Tetragonal CaAl2TiO6 from first principles

This crystal was derived from BaAl2TiO6 (P4/mmm; itself made from LaAlO3 by substitution) by replacing Ba by Ca.

Method
The geometry is from PBEsol (VASP, 520 eV cutoff) under symmetry constraints. Single-point runs followed with SCAN (VASP). Values from the machine-learned potential MACE-MPA-0 follow a separate relaxation.

Computing times, on virtual CPUs of a shared server
Method | k-points | One run
PBEsol (VASP) | 6×6×3 | 2.2 min on 1 CPU
SCAN (VASP) | 6×6×3 | 6.2 min on 1 CPU
MACE-MPA-0 | n/a | under 1 s on 1 CPU
One run is the wall time to compute the 10-atom cell from scratch, at fixed geometry with those k-points, plus any analysis of its bands, orbitals and charges, which differs between methods.

A machine-learned potential finds that this structure, once disturbed, distorts and gains at least 312 meV per atom.

Structure
The crystal is tetragonal, P4/mmm (No. 123), with a = 3.621 Å, c = 7.270 Å. Its sites are O 4i (0, 1/2, 0.218), 1a (0, 0, 0), 1b (0, 0, 1/2); Al 2g (0, 0, 0.247); Ti 1c (1/2, 1/2, 0); Ca 1d (1/2, 1/2, 1/2). Al has 6 O at 1.79 to 1.84 Å.

Stability
At 0 K, MACE-MPA-0 finds it unstable, with imaginary vibration at the zone centre (down to 321i cm⁻¹).

Properties
Property | Method and value
Band gap (eV) | PBEsol gives 0.38, SCAN gives 0.54
Formation energy (eV/atom) | PBEsol gives −2.739, MACE-MPA-0 gives −2.739
Volume per atom (Å³) | PBEsol gives 9.53, MACE-MPA-0 gives 9.79
Bulk modulus (GPa) | MACE-MPA-0 gives 187
Harmonic-mean electron mass (m_e) | PBEsol gives 0.855
Harmonic-mean hole mass (m_e) | PBEsol gives 0.61

In PBEsol the gap is indirect; the valence edge is mainly O p; the conduction edge is mainly Ti d.